Orthorhombic TiHfCN from first principles

TiHfCN was derived from TiNbCN (Pmm2; itself made from NbN by substitution) by replacing Nb by Hf.

Method
The geometry is from r2SCAN (our DFT code, 500 eV cutoff) under symmetry constraints. Values from PBEsol (our DFT code) follow a separate relaxation.

Computing times, on virtual CPUs of a shared AMD EPYC server
Method | k-points | One run
r2SCAN (our DFT code) | 14×13×8 | 72 s on 1 CPU
PBEsol (our DFT code) | 14×13×8 | 45 s on 1 CPU
r2SCAN+SOC (our DFT code) | 14×13×8 | 2.2 min on 1 CPU
TM (VASP) | 14×13×8 | not given
HSE06 (our DFT code) | 11×11×7 | 40 s on 4 CPUs
HISS (our DFT code) | 11×11×7 | 54 s on 4 CPUs
RPA@r2SCAN (VASP) | n/a | not given
PBEsol+DMFT (w2dynamics) | 20×18×10 | not given
One run is the wall time to compute the 4-atom cell from scratch, at fixed geometry with those k-points, plus any analysis of its bands, orbitals and charges, which differs between methods. The RPA's time for a cell covers about twenty starts of its program, on the primitive cell and several k-meshes, which count as one run. DMFT's k-points and times are for primitive cells, which can have fewer atoms, and one run covers its bands and all the iterations of its loop.

A machine-learned potential finds that this structure, once disturbed, distorts and gains at least 570 meV per atom. The formation energy's elemental references include diamond-cubic C. The plasma energy is the unscreened one, from the bands' slopes on the Fermi surface, which was sampled on a fine grid of its own, and not on the k-mesh. It is not the plasmon's energy, which is shifted by transitions between bands. Among metals that have been measured, Drude fits to optical data mostly come within 10% of such values for simple and noble metals. They are up to about 40% lower for transition metals and their compounds, and lower still for strongly correlated ones. The mean over directions is a root mean square. Spin-orbit coupling can matter with Hf: in tests on metals with 5d elements, it lowered the plasma energy by 5% typically and 17% at most. The product ρλ of resistivity and mean free path follows from the Fermi surface alone, which was sampled on a fine grid of its own, and not on the k-mesh. It assumes one mean free path λ for all electrons, and gives neither ρ nor λ by itself. The smaller it is, the less resistivity a thin film's or wire's surfaces add. As a guide to real films it is rough: among metals that have been measured, fits to resistivity against thickness match it for some, and are larger for most, at times tenfold. The mean over directions is a harmonic one. Spin-orbit coupling can matter with Hf: in tests on W and Pt, it raised ρλ by 10 to 25%.

Structure
data_TiHfCN
_symmetry_space_group_name_H-M 'Pmm2'
_symmetry_Int_Tables_number 25
_cell_length_a 2.786
_cell_length_b 3.082
_cell_length_c 5.299
_cell_angle_alpha 90
_cell_angle_beta 90
_cell_angle_gamma 90
loop_
_atom_site_label
_atom_site_fract_x
_atom_site_fract_y
_atom_site_fract_z
C1 0 0 0.8231
N1 0 0.5 0.3382
Ti1 0.5 0.5 0.6695
Hf1 0.5 0 0.1693

Properties
Property | r2SCAN | PBEsol
Formation energy (eV/atom) | −0.915 | −0.853
Volume per atom (Å³) | 11.37 | 11.16
Drude plasma energy (mean over directions), in eV | 3.55 | 3.67
Resistivity times mean free path, ρλ (mean over directions), in 10⁻¹⁶ Ω m² | 13.8 | 11.6

It has no band gap in r2SCAN, and the states at the Fermi level are mainly Ti d and Hf d. It has none in HSE06 or HISS either. Dynamical mean-field theory (PBEsol+DMFT in w2dynamics; U = 4.6 eV and J = 0.57 eV on Ti d; a static U of 6 eV on N p) describes the paramagnet at 600 K. Such results depend on U and J, and some true Mott insulators stay metals. The paramagnet is a Fermi liquid. It has a mass enhancement of 1.1 and no large unscreened d moment.

Stability
At 0 K, PBEsol finds it unstable, with imaginary vibration at the zone centre (down to 57i cm⁻¹). The RPA's numerical error is about 5 meV per atom in a crystal with a clear gap and 15 in one without, or at times three times that, so it doesn't resolve smaller differences. In RPA@r2SCAN (VASP), at the r2SCAN geometry, this crystal's formation energy from the elements is −0.799 eV/atom.